Relaxed structures: SbTeSe

In SbTeSe, a fraction x of the Se atoms was replaced by S. Every composition used one cell of 12 atoms with 4 of these sites, and the atoms and the lattice relaxed.

SbTeSe (P-1), relaxed in SOGGA (VASP) (doubtful: the k-mesh, or the interpolation on it, may be too coarse):
{"group": "P-1", "cell": {"a": 4.04, "b": 6.687, "c": 7.139, "alpha": 64.47, "beta": 73.94, "gamma": 89.17}, "sites": [["Sb", "2i", 0.2403, 0.2382, 0.5323], ["Se", "2i", 0.1217, 0.4774, 0.7519], ["Te", "2i", 0.4022, 0.0839, 0.1623]]}

Sb4Te4Se3S (P1), relaxed in HSE06 (VASP) (doubtful: this method may have relaxed the cell to another structure than the given one):
12
Lattice="7.3345 -2.0942 0.1579 4.5139 2.219 6.1983 -2.9192 -4.3958 6.0537" pbc="T T T"
Sb 2.43 -0.063 1.262
S 8.08 -2.255 3.132
Se 3.812 -2.33 3.183
Sb 1.579 -2.072 4.393
Te 5.894 0.114 5.729
Te 5.667 -4.351 6.049
Te 3.237 0.071 6.4
Te 3.01 -4.382 6.705
Sb 7.305 -2.146 7.948
Se 0.959 -2.07 9.247
Se 5.098 -1.926 9.216
Sb 6.505 -4.216 11.195

Sb2Te2SeS (P-1), relaxed in SOGGA (VASP):
{"group": "P-1", "cell": {"a": 7.262, "b": 7.445, "c": 7.636, "alpha": 104.09, "beta": 102.1, "gamma": 117.14}, "sites": [["S", "2i", 0.0319, 0.3129, 0.8274], ["Sb", "2i", 0.2255, 0.7606, 0.9986], ["Sb", "2i", 0.2684, 0.7308, 0.4968], ["Se", "2i", 0.4486, 0.194, 0.6762], ["Te", "2i", 0.093, 0.2468, 0.3318], ["Te", "2i", 0.4071, 0.2463, 0.1655]]}

Sb2Te2SeS (P-1), relaxed in r2SCAN (our DFT code) (doubtful: this method may have relaxed the cell to another structure than the given one):
{"group": "P-1", "cell": {"a": 7.76, "b": 7.835, "c": 7.908, "alpha": 66.53, "beta": 79.23, "gamma": 61.1}, "sites": [["S", "2i", 0.2996, 0.6564, 0.8484], ["Sb", "2i", 0.4014, 0.3087, 0.5013], ["Sb", "2i", 0.487, 0.7396, 0.9888], ["Se", "2i", 0.2792, 0.1965, 0.3077], ["Te", "2i", 0.1481, 0.7564, 0.3375], ["Te", "2i", 0.1504, 0.2337, 0.8122]]}

Sb2Te2SeS (P-1), relaxed in HISS (our DFT code) (doubtful: this method may have relaxed the cell to another structure than the given one):
{"group": "P-1", "cell": {"a": 7.711, "b": 7.856, "c": 7.977, "alpha": 67.21, "beta": 80.12, "gamma": 61.94}, "sites": [["S", "2i", 0.2981, 0.6524, 0.8597], ["Sb", "2i", 0.3892, 0.323, 0.4997], ["Sb", "2i", 0.4922, 0.2741, 0.017], ["Se", "2i", 0.2765, 0.2068, 0.3041], ["Te", "2i", 0.1494, 0.7526, 0.3475], ["Te", "2i", 0.1551, 0.2284, 0.7989]]}

Sb2Te2SeS (P-1), relaxed in HSE06 (VASP) (doubtful: this method may have relaxed the cell to another structure than the given one):
{"group": "P-1", "cell": {"a": 7.623, "b": 7.937, "c": 8.007, "alpha": 65.75, "beta": 79.76, "gamma": 61.63}, "sites": [["S", "2i", 0.2954, 0.659, 0.8523], ["Sb", "2i", 0.4035, 0.3094, 0.4981], ["Sb", "2i", 0.4965, 0.2726, 0.0139], ["Se", "2i", 0.2724, 0.2044, 0.3071], ["Te", "2i", 0.1568, 0.7476, 0.3393], ["Te", "2i", 0.1595, 0.2262, 0.8047]]}

Sb4Te4SeS3 (P1), relaxed in HSE06 (VASP) (doubtful: this method may have relaxed the cell to another structure than the given one):
12
Lattice="7.3596 -2.0965 0.1664 4.5153 2.1921 6.1266 -2.919 -4.3534 5.9698" pbc="T T T"
Sb 2.424 -0.055 1.224
S 8.105 -2.281 3.102
S 3.695 -2.341 3.151
Sb 1.585 -2.128 4.31
Sb 9.459 0.138 5.121
Te 5.888 0.103 5.613
Te 5.687 -4.294 5.975
Te 3.249 0.025 6.333
Te 3.044 -4.361 6.675
Sb 7.324 -2.082 7.882
Se 0.961 -2.025 9.134
S 5.235 -1.893 9.087

SbTeS (P-1), relaxed in PBEsol (our DFT code):
{"group": "P-1", "cell": {"a": 4.097, "b": 6.457, "c": 7.36, "alpha": 64.65, "beta": 73.89, "gamma": 89.96}, "sites": [["S", "2i", 0.1424, 0.4853, 0.7161], ["Sb", "2i", 0.2309, 0.237, 0.5391], ["Te", "2i", 0.4225, 0.0825, 0.1531]]}
